Relaxed structures: ZrPd2

One point defect at a time was put into ZrPd2: Zr-on-Pd antisite; C interstitial. The perfect cell has 27 atoms. Its lattice was held, and the atoms relaxed.

ZrPd2 (I4/mmm), relaxed in r2SCAN:
{"group": "I4/mmm", "cell": {"a": 3.445, "c": 8.683}, "sites": [["Pd", "4e", 0, 0, 0.3375], ["Zr", "2a", 0, 0, 0]]}

A neutral Zr-on-Pd antisite in ZrPd2 (I4/mmm), 27-atom cell, relaxed in r2SCAN:
{"group": "I4mm", "cell": {"a": 10.334, "c": 8.683}, "sites": [["Pd", "2a", 0, 0, 0.6868], ["Pd", "8c", 0.1646, 0.1646, 0.1724], ["Pd", "8c", 0.1707, 0.1707, 0.4976], ["Pd", "8d", 0, 0.3237, 0.99], ["Pd", "8d", 0, 0.3402, 0.6634], ["Zr", "2a", 0, 0, 0.0362], ["Zr", "2a", 0, 0, 0.3744], ["Zr", "8c", 0.1711, 0.1711, 0.821], ["Zr", "8d", 0, 0.3352, 0.3311]]}

A neutral Zr-on-Pd antisite in ZrPd2 (I4/mmm), 27-atom cell, relaxed in PBEsol:
{"group": "I4mm", "cell": {"a": 10.248, "c": 8.61}, "sites": [["Pd", "2a", 0, 0, 0.6825], ["Pd", "8c", 0.1649, 0.1649, 0.1728], ["Pd", "8c", 0.1705, 0.1705, 0.498], ["Pd", "8d", 0, 0.324, 0.9912], ["Pd", "8d", 0, 0.3402, 0.6637], ["Zr", "2a", 0, 0, 0.0315], ["Zr", "2a", 0, 0, 0.37], ["Zr", "8c", 0.1709, 0.1709, 0.8214], ["Zr", "8d", 0, 0.3351, 0.3319]]}

A neutral C interstitial in ZrPd2 (I4/mmm), 27-atom cell, relaxed in r2SCAN:
{"group": "Imm2", "cell": {"a": 10.334, "b": 10.334, "c": 8.683}, "sites": [["C", "2b", 0, 0.5, 0.0039], ["Pd", "2a", 0, 0, 0.6695], ["Pd", "2a", 0, 0, 0.9961], ["Pd", "4c", 0.1481, 0.5, 0.1714], ["Pd", "4c", 0.1558, 0.5, 0.4932], ["Pd", "4d", 0, 0.3012, 0.0033], ["Pd", "4d", 0, 0.3192, 0.6665], ["Pd", "8e", 0.1738, 0.1611, 0.1714], ["Pd", "8e", 0.1753, 0.1586, 0.496], ["Zr", "2a", 0, 0, 0.3317], ["Zr", "4c", 0.16, 0.5, 0.8255], ["Zr", "4d", 0, 0.3207, 0.3419], ["Zr", "8e", 0.1719, 0.1618, 0.8304]]}

A neutral C interstitial in ZrPd2 (I4/mmm), 27-atom cell, relaxed in PBEsol:
{"group": "Imm2", "cell": {"a": 10.248, "b": 10.248, "c": 8.61}, "sites": [["C", "2b", 0, 0.5, 0.0063], ["Pd", "2a", 0, 0, 0.6692], ["Pd", "2a", 0, 0, 0.9966], ["Pd", "4c", 0.1476, 0.5, 0.1712], ["Pd", "4c", 0.153, 0.5, 0.4936], ["Pd", "4d", 0, 0.3012, 0.0041], ["Pd", "4d", 0, 0.3166, 0.6664], ["Pd", "8e", 0.1749, 0.16, 0.1702], ["Pd", "8e", 0.1766, 0.1572, 0.4963], ["Zr", "2a", 0, 0, 0.3317], ["Zr", "4c", 0.1587, 0.5, 0.8249], ["Zr", "4d", 0, 0.319, 0.3413], ["Zr", "8e", 0.1726, 0.1616, 0.8308]]}
